Relaxed structures: CoPt6In

In CoPt6In, one Co atom in 4 was replaced by Fe or Ru. All runs used one cell of 32 atoms, in which the atoms and the lattice relaxed.

CoPt6In (Pmmm), spin-polarized, relaxed in PBEsol:
{"group": "Pmmm", "cell": {"a": 3.911, "b": 3.913, "c": 7.855}, "sites": [["Co", "1a", 0, 0, 0], ["In", "1c", 0, 0, 0.5], ["Pt", "1f", 0.5, 0.5, 0], ["Pt", "1h", 0.5, 0.5, 0.5], ["Pt", "2r", 0, 0.5, 0.2368], ["Pt", "2s", 0.5, 0, 0.2369]]}

CoPt6In (Pmmm), spin-polarized, relaxed in r2SCAN:
{"group": "Pmmm", "cell": {"a": 3.933, "b": 3.934, "c": 7.932}, "sites": [["Co", "1a", 0, 0, 0], ["In", "1c", 0, 0, 0.5], ["Pt", "1f", 0.5, 0.5, 0], ["Pt", "1h", 0.5, 0.5, 0.5], ["Pt", "2r", 0, 0.5, 0.2378], ["Pt", "2s", 0.5, 0, 0.2378]]}

Fe substituting for Co in CoPt6In (Pmmm), 1 in 4, spin-polarized, relaxed in PBEsol:
{"group": "Cmmm", "cell": {"a": 7.831, "b": 15.715, "c": 7.827}, "sites": [["Co", "2b", 0, 0.5, 0], ["Co", "2c", 0, 0.5, 0.5], ["Co", "2d", 0, 0, 0.5], ["Fe", "2a", 0, 0, 0], ["In", "4i", 0, 0.2498, 0], ["In", "4j", 0, 0.2504, 0.5], ["Pt", "8m", 0.25, 0.25, 0.2502], ["Pt", "8n", 0, 0.119, 0.2508], ["Pt", "8n", 0, 0.3819, 0.2503], ["Pt", "8o", 0.2494, 0, 0.2494], ["Pt", "8p", 0.2492, 0.3811, 0], ["Pt", "8q", 0.2498, 0.3819, 0.5]]}

Fe substituting for Co in CoPt6In (Pmmm), 1 in 4, spin-polarized, relaxed in r2SCAN (doubtful):
{"group": "Cmmm", "cell": {"a": 7.877, "b": 15.852, "c": 7.873}, "sites": [["Co", "2b", 0, 0.5, 0], ["Co", "2c", 0, 0.5, 0.5], ["Co", "2d", 0, 0, 0.5], ["Fe", "2a", 0, 0, 0], ["In", "4i", 0, 0.25, 0], ["In", "4j", 0, 0.2504, 0.5], ["Pt", "8m", 0.25, 0.25, 0.2502], ["Pt", "8n", 0, 0.1195, 0.2507], ["Pt", "8n", 0, 0.3815, 0.2504], ["Pt", "8o", 0.2488, 0, 0.2489], ["Pt", "8p", 0.2495, 0.3805, 0], ["Pt", "8q", 0.2496, 0.3815, 0.5]]}

Ru substituting for Co in CoPt6In (Pmmm), 1 in 4, spin-polarized, relaxed in PBEsol:
{"group": "Cmmm", "cell": {"a": 7.833, "b": 15.757, "c": 7.828}, "sites": [["Co", "2b", 0, 0.5, 0], ["Co", "2c", 0, 0.5, 0.5], ["Co", "2d", 0, 0, 0.5], ["In", "4i", 0, 0.25, 0], ["In", "4j", 0, 0.2505, 0.5], ["Pt", "8m", 0.25, 0.25, 0.2511], ["Pt", "8n", 0, 0.1195, 0.2509], ["Pt", "8n", 0, 0.3819, 0.2507], ["Pt", "8o", 0.249, 0, 0.249], ["Pt", "8p", 0.249, 0.3804, 0], ["Pt", "8q", 0.2495, 0.3819, 0.5], ["Ru", "2a", 0, 0, 0]]}

Ru substituting for Co in CoPt6In (Pmmm), 1 in 4, spin-polarized, relaxed in r2SCAN (doubtful):
{"group": "Cmmm", "cell": {"a": 7.895, "b": 15.841, "c": 7.892}, "sites": [["Co", "2b", 0, 0.5, 0], ["Co", "2c", 0, 0.5, 0.5], ["Co", "2d", 0, 0, 0.5], ["In", "4i", 0, 0.2504, 0], ["In", "4j", 0, 0.2501, 0.5], ["Pt", "8m", 0.25, 0.25, 0.2508], ["Pt", "8n", 0, 0.1202, 0.2513], ["Pt", "8n", 0, 0.3813, 0.2512], ["Pt", "8o", 0.2488, 0, 0.2488], ["Pt", "8p", 0.2489, 0.3798, 0], ["Pt", "8q", 0.2488, 0.3813, 0.5], ["Ru", "2a", 0, 0, 0]]}
